Relaxed structures: TiO2

In TiO2, one Ti atom in 8 was replaced by Ga, Ge or Bi. All runs used one cell of 24 atoms, in which the atoms and the lattice relaxed.

Ga substituting for Ti in TiO2 (P42/mnm), 1 in 8, relaxed in PBEsol (VASP):
{"group": "Immm", "cell": {"a": 6.489, "b": 6.496, "c": 11.793}, "sites": [["Ga", "2d", 0, 0.5, 0], ["O", "4g", 0, 0.1947, 0], ["O", "4h", 0, 0.1966, 0.5], ["O", "8l", 0, 0.1968, 0.2496], ["O", "8m", 0.196, 0.5, 0.3751], ["O", "8m", 0.1997, 0.5, 0.1273], ["Ti", "2b", 0, 0.5, 0.5], ["Ti", "4i", 0, 0, 0.1229], ["Ti", "4i", 0, 0, 0.3746], ["Ti", "4j", 0, 0.5, 0.2478]]}

Ge substituting for Ti in TiO2 (P42/mnm), 1 in 8, relaxed in PBEsol (VASP):
{"group": "Immm", "cell": {"a": 6.469, "b": 6.471, "c": 11.753}, "sites": [["Ge", "2d", 0, 0.5, 0], ["O", "4e", 0.1969, 0, 0], ["O", "4f", 0.1984, 0, 0.5], ["O", "8l", 0, 0.3048, 0.374], ["O", "8l", 0, 0.3065, 0.121], ["O", "8m", 0.1953, 0, 0.2498], ["Ti", "2b", 0, 0.5, 0.5], ["Ti", "4i", 0, 0, 0.1242], ["Ti", "4i", 0, 0, 0.3749], ["Ti", "4j", 0, 0.5, 0.2501]]}

Bi substituting for Ti in TiO2 (P42/mnm), 1 in 8, spin-polarized, relaxed in PBEsol (VASP):
24
Lattice="-0.0071 -4.6895 4.6893 -0.0001 -4.6354 -4.6352 6.0401 4.6671 -0.0316" pbc="T T T"
O 4.491 -0.879 -3.757
O 3.225 -3.274 -3.283
Ti 4.615 -2.215 -2.425
Bi 1.5 -2.308 -2.324
O 0.03 -6.074 -1.399
O 3.227 -1.352 -1.36
O 4.483 -3.743 -0.893
O 4.547 0.918 -0.918
O 1.501 -3.823 -0.812
Ti 6.028 -4.58 -0.053
Ti 3.074 -4.625 -0.024
Ti 5.976 -0.031 0.012
Ti 3.021 -0.103 0.103
O 1.493 -5.489 0.854
O 1.494 -0.89 0.889
O 4.553 -0.907 0.907
O 5.805 -3.296 1.373
O 0.03 -3.235 1.438
O 2.961 -3.241 1.445
Ti 1.496 -2.382 2.364
Ti 4.417 -2.446 2.447
O 2.96 -1.445 3.241
O 5.803 -1.372 3.297
O 1.489 -3.785 3.783
